Computed properties of MnIr4CuGe2 (P4/mmm)

This crystal was modelled from MnRh4CuGa2 (P4/mmm) by replacing Rh by Ir, then replacing Ga by Ge.

Structure relaxed by r2SCAN in the program VASP. Relaxed separately: PBEsol (VASP), the machine-learned potential PET-OMat-S and GAM (VASP).

Computing times, on virtual CPUs of a shared Intel Xeon server
Method | k-points | One run
r2SCAN (VASP) | 8×8×3 | not given
PBEsol (VASP) | 8×8×3 | not given
GAM (VASP) | 8×8×3 | not given
PET-OMat-S | n/a | under 1 s on 1 CPU
PBEsol+DMFT (w2dynamics) | 10×10×8 | 6.8 min on 8 CPUs
One run is the wall time to compute the 16-atom cell from scratch, at fixed geometry with those k-points, plus any analysis of its bands, orbitals and charges, which differs between methods. DMFT's k-points and times are for primitive cells, which can have fewer atoms, and one run covers its bands and all the iterations of its loop.

r2SCAN tends to overstate a metal's moments. The formation energy's elemental references include antiferromagnetic fcc Mn. GAM is a nonseparable gradient functional of the Minnesota family, made for molecules, including those with transition metals. The density of states is a broadened average over interpolated bands, and can be 20% or more from the value at the Fermi level itself. Bulk MnIr4CuGe2 was computed with one antiparallel order, which can lower its symmetry. At its relaxed geometry under PBEsol, the parallel order ends about 20 meV per magnetic atom lower, so the moment, gap and stability given are not the ground state's.

The crystal is tetragonal, P4/mmm (No. 123), with a = 4.272 Å, c = 6.004 Å. Its sites are Mn 1a (0, 0, 0); Cu 1d (1/2, 1/2, 1/2); Ge 1b (0, 0, 1/2), 1c (1/2, 1/2, 0); Ir 4i (0, 1/2, 0.253).

Method | Formation energy (eV/atom) | Volume per atom (Å³) | Bulk modulus (GPa) | Density of states within 0.4 eV of E_F (states/eV per atom)
r2SCAN | −0.215 | 13.70 | n/a | 0.31
PBEsol | −0.127 | 13.50 | n/a | 0.45
PET-OMat-S | −0.129 | 13.97 | 219 | n/a
GAM | −0.383 | 13.79 | n/a | 0.32

It has no band gap in r2SCAN, and the states at the Fermi level are mainly Ir d. Dynamical mean-field theory (PBEsol+DMFT in w2dynamics; U = 6 eV and J = 0.76 eV on Mn d) describes the paramagnet at 600 K. Such results depend on U and J. The paramagnet is a metal whose carriers scatter off the localised d electrons of Mn, so no mass enhancement is given. It has unscreened d moments of up to 3.8 μB.

At 0 K, PET-OMat-S finds no imaginary vibration in a supercell of 64 atoms.